Relaxed structures: GeSi9

In GeSi9, every Ge atom was replaced by C or Sn. Each began in the structure of GeSi9, and the atoms and the lattice relaxed within its symmetry.

SnSi9 (R3m), held on the lattice of GeSi9, relaxed in PBE (VASP):
{"group": "R3m", "cell": {"a": 3.885, "c": 47.56}, "sites": [["Si", "3a", 0, 0, 0.0465], ["Si", "3a", 0, 0, 0.0951], ["Si", "3a", 0, 0, 0.251], ["Si", "3a", 0, 0, 0.3], ["Si", "3a", 0, 0, 0.5046], ["Si", "3a", 0, 0, 0.6487], ["Si", "3a", 0, 0, 0.6977], ["Si", "3a", 0, 0, 0.8533], ["Si", "3a", 0, 0, 0.9023], ["Sn", "3a", 0, 0, 0.4508]]}
